Relaxed structures: LaSc2N3

In LaSc2N3, every Sc atom was replaced by Al, Ga or In. Each began in the structure of LaSc2N3, and the atoms and the lattice relaxed within its symmetry.

LaAl2N3 (P-3m1), unstable to distortion according to a learned potential, relaxed in PBEsol:
{"group": "P-3m1", "cell": {"a": 3.125, "c": 7.86}, "sites": [["Al", "2d", "1/3", "2/3", 0.3524], ["La", "1a", 0, 0, 0], ["N", "1b", 0, 0, 0.5], ["N", "2d", "1/3", "2/3", 0.7831]]}

LaGa2N3 (P-3m1), unstable to distortion according to a learned potential, relaxed in PBEsol:
{"group": "P-3m1", "cell": {"a": 3.263, "c": 7.819}, "sites": [["Ga", "2d", "1/3", "2/3", 0.3476], ["La", "1a", 0, 0, 0], ["N", "1b", 0, 0, 0.5], ["N", "2d", "1/3", "2/3", 0.7962]]}

LaIn2N3 (P-3m1), held on the lattice of LaSc2N3, relaxed in PBEsol:
{"group": "P-3m1", "cell": {"a": 3.321, "c": 8.298}, "sites": [["In", "2d", "1/3", "2/3", 0.3411], ["La", "1a", 0, 0, 0], ["N", "1b", 0, 0, 0.5], ["N", "2d", "1/3", "2/3", 0.815]]}
